Ni2GaGe2 (Pmmn)

The starting structure is a calculated one from the Alexandria database (agm005938983).

Our DFT code relaxed the cell in r2SCAN, with our DFT code's soft PAW datasets, plane waves to 500 eV, Gaussian smearing of 0.1 eV. That geometry also served for the hybrid HSE06 (our DFT code) and the hybrid HISS+SOC (our DFT code). A copy was also relaxed with PBEsol (our DFT code).

Computing times, on virtual CPUs of a shared Intel Xeon server
Method | k-points | One run
r2SCAN (our DFT code) | 8×8×4 | 2.6 min on 1 CPU
r2SCAN (VASP) | 8×8×4 | not given
PBEsol (our DFT code) | 8×8×4 | 2.5 min on 1 CPU
OFR2 (VASP) | 8×8×4 | not given
r2SCAN+rVV10 (our DFT code) | 8×8×4 | 2 min on 1 CPU
HSE06 (our DFT code) | 8×8×4 | 1.8 min on 8 CPUs
HISS+SOC (our DFT code) | 8×8×4 | 11 min on 16 CPUs
One run is the wall time to compute the 10-atom cell from scratch, at fixed geometry with those k-points, plus any analysis of its bands, orbitals and charges, which differs between methods.

The properties listed below are for a state with no moment on Ni. HSE06 tends to make a metal's bands too wide and its moments too large, so a GGA is often nearer to measurement. HISS+SOC tends to make a metal's bands too wide and its moments too large, so a GGA is often nearer to measurement. HISS is a doubly range-separated hybrid on PBE, with exact exchange only at middle range. The density of states is a broadened average over interpolated bands, and can be 20% or more from the value at the Fermi level itself.

Property | Method and value
Formation energy (eV/atom) | r2SCAN gives −0.181, PBEsol gives −0.276
Volume per atom (Å³) | r2SCAN gives 13.93, PBEsol gives 13.86
Bulk modulus (GPa) | PBEsol gives 132
Density of states at E_F (states/eV per atom) | r2SCAN gives 0.31, HSE06 gives 0.23, PBEsol gives 0.36, HISS+SOC gives 0.21
Shear modulus (GPa) | PBEsol gives 46
Debye temperature from elasticity (K) | PBEsol gives 333
Highest phonon at Γ (cm⁻¹) | PBEsol gives 250

It has no band gap in r2SCAN. It has none in HSE06 or HISS+SOC either.

At 0 K, PBEsol finds no imaginary vibration at the zone centre, though the machine-learned potential SevenNet-l3i5 finds a vibration that is very soft or unstable.

The crystal is orthorhombic (Pmmn). Its primitive cell in POSCAR format:
Ni2GaGe2
1.0
4.0255 0 0
0 4.1182 0
0 0 8.4025
Ni Ga Ge
4 2 4
Direct
0 0 0.0049
0.5 0.5 0.9951
0 0 0.3376
0.5 0.5 0.6624
0 0.5 0.176
0.5 0 0.824
0 0.5 0.495
0.5 0 0.505
0 0.5 0.8304
0.5 0 0.1696